Relaxed structures: Ga2SnTe

Films of Ga2SnTe with (110) faces were cut to different thicknesses. Each has the bulk's composition, and bare surfaces. Indices refer to the conventional cell of the ordered crystal (I-42d). The in-plane lattice was held at the bulk's, and all atoms relaxed.

The (110) surface of Ga2SnTe (I-42d), 6.5 Å film, relaxed in r2SCAN:
12
Lattice="7.6302 -0.0089 0 -2.5943 7.1757 0 0 0 17.5122" pbc="T T F"
Sn 2.323 3.538 5.899
Te -2.506 7.136 6.726
Ga 2.55 1.123 7.005
Ga 4.621 4.479 6.958
Ga 1.517 4.393 8.367
Te -1.123 3.466 8.756
Sn 1.437 7.019 8.756
Ga 6.529 0.659 9.146
Ga 2.325 0.803 10.507
Ga 4.906 4.884 10.555
Te 2.585 3.514 10.786
Sn -0.024 0.198 11.613

The (110) surface of Ga2SnTe (I-42d), 6.5 Å film, relaxed in PBEsol:
12
Lattice="7.5981 -0.0109 0 -2.5852 7.1448 0 0 0 17.5122" pbc="T T F"
Sn 2.318 3.53 5.902
Te 0.095 0.006 6.735
Ga 2.556 1.132 7.063
Ga 4.546 4.504 7.071
Ga 1.535 4.3 8.369
Te -1.127 3.456 8.756
Sn 1.477 6.954 8.756
Ga 6.579 0.655 9.143
Ga 2.307 0.779 10.449
Ga 4.822 4.898 10.442
Te 2.533 3.476 10.777
Sn -0.029 0.19 11.611

The (110) surface of Ga2SnTe (I-42d), 8.7 Å film, relaxed in r2SCAN:
16
Lattice="7.6302 -0.0089 0 -2.5943 7.1757 0 0 0 19.6949" pbc="T T F"
Sn 2.293 3.62 6.071
Te -2.466 7.132 6.459
Ga 2.464 1.172 7.096
Ga 4.595 4.56 7.093
Ga 1.437 4.466 8.503
Ga 6.494 0.718 8.754
Te -1.181 3.498 8.79
Sn 1.395 7.093 8.803
Ga 2.679 0.723 10.941
Te 2.634 3.494 10.905
Sn -2.42 7.098 10.892
Ga 5.252 4.461 11.192
Ga 6.279 1.168 12.599
Ga 0.78 4.564 12.602
Te 1.349 7.127 13.235
Sn 6.108 3.616 13.623

The (110) surface of Ga2SnTe (I-42d), 8.7 Å film, relaxed in PBEsol:
16
Lattice="7.5981 -0.0109 0 -2.5852 7.1448 0 0 0 19.6949" pbc="T T F"
Sn 2.25 3.609 6.108
Te -2.432 7.105 6.448
Ga 4.533 4.567 7.143
Ga 2.46 1.176 7.155
Ga 1.428 4.422 8.552
Ga 6.496 0.712 8.728
Te -1.187 3.475 8.785
Sn 1.413 7.048 8.836
Te 2.612 3.47 10.91
Sn -2.386 7.053 10.859
Ga 2.697 0.717 10.966
Ga 5.227 4.416 11.142
Ga 6.259 1.171 12.539
Ga 0.734 4.573 12.552
Te 1.367 7.099 13.247
Sn 6.049 3.604 13.587

The (110) surface of Ga2SnTe (I-42d), 10.9 Å film, relaxed in r2SCAN:
20
Lattice="7.6302 -0.0089 0 -2.5943 7.1757 0 0 0 21.8771" pbc="T T F"
Sn 2.248 3.608 6.072
Te -2.541 7.155 6.516
Ga 4.55 4.562 7.041
Ga 2.419 1.17 7.12
Ga 1.468 4.457 8.526
Te -1.176 3.507 8.655
Ga 6.431 0.755 8.809
Sn 1.351 7.081 8.826
Ga 2.599 0.749 10.934
Te 2.618 3.513 10.939
Ga 5.212 4.468 10.944
Sn -2.502 7.111 10.939
Ga 6.506 0.86 13.068
Sn -1.168 3.496 13.051
Te 1.338 7.085 13.222
Ga 1.34 4.275 13.351
Ga 2.286 1.34 14.837
Ga 4.754 4.495 14.757
Te -2.556 7.132 15.361
Sn 2.404 3.829 15.805

The (110) surface of Ga2SnTe (I-42d), 10.9 Å film, relaxed in PBEsol:
20
Lattice="7.5981 -0.0109 0 -2.5852 7.1448 0 0 0 21.8771" pbc="T T F"
Sn 2.211 3.584 6.103
Te -2.526 7.126 6.537
Ga 4.491 4.553 7.094
Ga 2.402 1.171 7.19
Te -1.165 3.491 8.637
Ga 1.47 4.423 8.559
Ga 6.419 0.758 8.811
Sn 1.356 7.039 8.869
Te 2.613 3.492 10.939
Ga 5.193 4.438 10.904
Sn -2.49 7.078 10.939
Ga 2.598 0.744 10.973
Sn -1.15 3.473 13.008
Ga 6.475 0.838 13.066
Te 1.334 7.047 13.24
Ga 1.35 4.252 13.318
Ga 4.726 4.477 14.687
Ga 2.251 1.366 14.783
Te -2.548 7.095 15.34
Sn 2.39 3.84 15.774

The (110) surface of Ga2SnTe (I-42d), 13.1 Å film, relaxed in r2SCAN:
24
Lattice="7.6302 -0.0089 0 -2.5943 7.1757 0 0 0 24.0598" pbc="T T F"
Sn 2.27 3.616 6.009
Te 0.046 0.018 6.559
Ga 4.54 4.593 7.05
Ga 2.432 1.203 7.117
Ga 1.444 4.482 8.439
Te -1.199 3.549 8.7
Ga 6.407 0.792 8.843
Sn 1.34 7.093 8.83
Te 2.608 3.498 10.816
Ga 2.603 0.726 10.957
Ga 5.161 4.5 10.988
Sn -2.51 7.143 10.965
Ga 6.458 0.912 13.072
Sn -1.212 3.555 13.094
Ga 1.306 4.314 13.103
Te 1.311 7.086 13.244
Sn 2.637 3.505 15.229
Ga 5.11 4.38 15.216
Te -2.496 7.137 15.36
Ga 2.741 0.894 15.62
Ga 1.135 4.791 16.943
Ga 5.837 1.005 17.01
Te -1.251 3.606 17.5
Sn 3.567 0.028 18.05

The (110) surface of Ga2SnTe (I-42d), 13.1 Å film, relaxed in PBEsol:
24
Lattice="7.5981 -0.0109 0 -2.5852 7.1448 0 0 0 24.0598" pbc="T T F"
Sn 2.249 3.591 6.027
Te 0.055 0.03 6.601
Ga 4.484 4.589 7.113
Ga 2.429 1.207 7.184
Ga 1.446 4.442 8.456
Te -1.193 3.541 8.708
Ga 6.387 0.804 8.86
Sn 1.345 7.044 8.873
Te 2.599 3.468 10.803
Ga 2.597 0.716 10.986
Ga 5.132 4.477 10.971
Sn -2.505 7.117 10.979
Ga 6.424 0.904 13.089
Sn -1.212 3.544 13.081
Ga 1.304 4.289 13.073
Te 1.307 7.041 13.257
Sn 2.638 3.471 15.186
Ga 5.094 4.376 15.199
Te -2.485 7.113 15.352
Ga 2.738 0.87 15.604
Ga 5.777 1.017 16.947
Ga 1.136 4.779 16.876
Te -1.238 3.603 17.459
Sn 3.542 0.018 18.032
